Relaxed structures: Ba3YSb2O9

One point defect at a time was put into Ba3YSb2O9: O vacancy (next to 2 Sb); Ba vacancy (site 1 of 2); Y-on-Ba antisite (site 1 of 2). The perfect cell has 30 atoms. Its lattice was held, and the atoms relaxed.

Ba3YSb2O9 (P-3m1), relaxed in r2SCAN:
{"group": "P-3m1", "cell": {"a": 5.985, "c": 7.308}, "sites": [["Ba", "1a", 0, 0, 0], ["Ba", "2d", "1/3", "2/3", 0.3279], ["O", "3e", 0, 0.5, 0], ["O", "6i", 0.1748, 0.3497, 0.6764], ["Sb", "2d", "1/3", "2/3", 0.8324], ["Y", "1b", 0, 0, 0.5]]}

Ba3YSb2O9 (P-3m1), relaxed in PBEsol:
{"group": "P-3m1", "cell": {"a": 5.961, "c": 7.281}, "sites": [["Ba", "1a", 0, 0, 0], ["Ba", "2d", "1/3", "2/3", 0.3282], ["O", "3e", 0, 0.5, 0], ["O", "6i", 0.1739, 0.3479, 0.6754], ["Sb", "2d", "1/3", "2/3", 0.8321], ["Y", "1b", 0, 0, 0.5]]}

A neutral O vacancy (next to 2 Sb) in Ba3YSb2O9 (P-3m1), 30-atom cell, relaxed in r2SCAN:
{"group": "C2/m", "cell": {"a": 10.367, "b": 5.985, "c": 14.615, "beta": 90.0}, "sites": [["Ba", "2a", 0, 0, 0], ["Ba", "2c", 0, 0, 0.5], ["Ba", "4i", 0.1582, 0.5, 0.3309], ["Ba", "4i", 0.1819, 0.5, 0.8358], ["O", "2d", 0, 0.5, 0.5], ["O", "4e", 0.25, 0.25, 0], ["O", "4f", 0.25, 0.25, 0.5], ["O", "4i", 0.1685, 0, 0.3443], ["O", "4i", 0.1843, 0, 0.8402], ["O", "8j", 0.0847, 0.255, 0.1689], ["O", "8j", 0.094, 0.2639, 0.6585], ["Sb", "4i", 0.1557, 0.5, 0.0813], ["Sb", "4i", 0.1709, 0.5, 0.5822], ["Y", "4i", 0.01, 0, 0.7495]]}

A neutral O vacancy (next to 2 Sb) in Ba3YSb2O9 (P-3m1), 30-atom cell, relaxed in PBEsol:
{"group": "C2/m", "cell": {"a": 10.324, "b": 5.961, "c": 14.561, "beta": 90.0}, "sites": [["Ba", "2a", 0, 0, 0], ["Ba", "2c", 0, 0, 0.5], ["Ba", "4i", 0.1565, 0.5, 0.3311], ["Ba", "4i", 0.1844, 0.5, 0.8346], ["O", "2d", 0, 0.5, 0.5], ["O", "4e", 0.25, 0.25, 0], ["O", "4f", 0.25, 0.25, 0.5], ["O", "4i", 0.1672, 0, 0.3412], ["O", "4i", 0.188, 0, 0.8383], ["O", "8j", 0.0791, 0.2545, 0.1656], ["O", "8j", 0.0934, 0.2627, 0.6603], ["Sb", "4i", 0.1538, 0.5, 0.0802], ["Sb", "4i", 0.1712, 0.5, 0.5829], ["Y", "4i", 0.0122, 0, 0.7503]]}

A neutral Ba vacancy (site 1 of 2) in Ba3YSb2O9 (P-3m1), 30-atom cell, relaxed in r2SCAN:
{"group": "P-3m1", "cell": {"a": 5.985, "c": 14.615}, "sites": [["Ba", "1b", 0, 0, 0.5], ["Ba", "2d", "1/3", "2/3", 0.1542], ["Ba", "2d", "1/3", "2/3", 0.6716], ["O", "3e", 0, 0.5, 0], ["O", "3f", 0, 0.5, 0.5], ["O", "6i", 0.1744, 0.3487, 0.3422], ["O", "6i", 0.182, 0.3639, 0.8365], ["Sb", "2d", "1/3", "2/3", 0.4152], ["Sb", "2d", "1/3", "2/3", 0.9198], ["Y", "2c", 0, 0, 0.2385]]}

A neutral Ba vacancy (site 1 of 2) in Ba3YSb2O9 (P-3m1), 30-atom cell, relaxed in PBEsol:
{"group": "P-3m1", "cell": {"a": 5.961, "c": 14.561}, "sites": [["Ba", "1b", 0, 0, 0.5], ["Ba", "2d", "1/3", "2/3", 0.1536], ["Ba", "2d", "1/3", "2/3", 0.6719], ["O", "3e", 0, 0.5, 0], ["O", "3f", 0, 0.5, 0.5], ["O", "6i", 0.1731, 0.3461, 0.3418], ["O", "6i", 0.1813, 0.3627, 0.8351], ["Sb", "2d", "1/3", "2/3", 0.415], ["Sb", "2d", "1/3", "2/3", 0.9191], ["Y", "2c", 0, 0, 0.2398]]}

A neutral Y-on-Ba antisite (site 1 of 2) in Ba3YSb2O9 (P-3m1), 30-atom cell, relaxed in r2SCAN (doubtful: the cell's symmetry or starting geometry may have kept it from a lower structure):
{"group": "P-3m1", "cell": {"a": 5.985, "c": 14.615}, "sites": [["Ba", "1b", 0, 0, 0.5], ["Ba", "2d", "1/3", "2/3", 0.1634], ["Ba", "2d", "1/3", "2/3", 0.6536], ["O", "3e", 0, 0.5, 0], ["O", "3f", 0, 0.5, 0.5], ["O", "6i", 0.1627, 0.3254, 0.8555], ["O", "6i", 0.1741, 0.3482, 0.3298], ["Sb", "2d", "1/3", "2/3", 0.4118], ["Sb", "2d", "1/3", "2/3", 0.9208], ["Y", "1a", 0, 0, 0], ["Y", "2c", 0, 0, 0.2464]]}

A neutral Y-on-Ba antisite (site 1 of 2) in Ba3YSb2O9 (P-3m1), 30-atom cell, relaxed in PBEsol (doubtful: the cell's symmetry or starting geometry may have kept it from a lower structure):
{"group": "P-3m1", "cell": {"a": 5.961, "c": 14.561}, "sites": [["Ba", "1b", 0, 0, 0.5], ["Ba", "2d", "1/3", "2/3", 0.1626], ["Ba", "2d", "1/3", "2/3", 0.6525], ["O", "3e", 0, 0.5, 0], ["O", "3f", 0, 0.5, 0.5], ["O", "6i", 0.1609, 0.3218, 0.8558], ["O", "6i", 0.1733, 0.3467, 0.3294], ["Sb", "2d", "1/3", "2/3", 0.4115], ["Sb", "2d", "1/3", "2/3", 0.9203], ["Y", "1a", 0, 0, 0], ["Y", "2c", 0, 0, 0.2463]]}
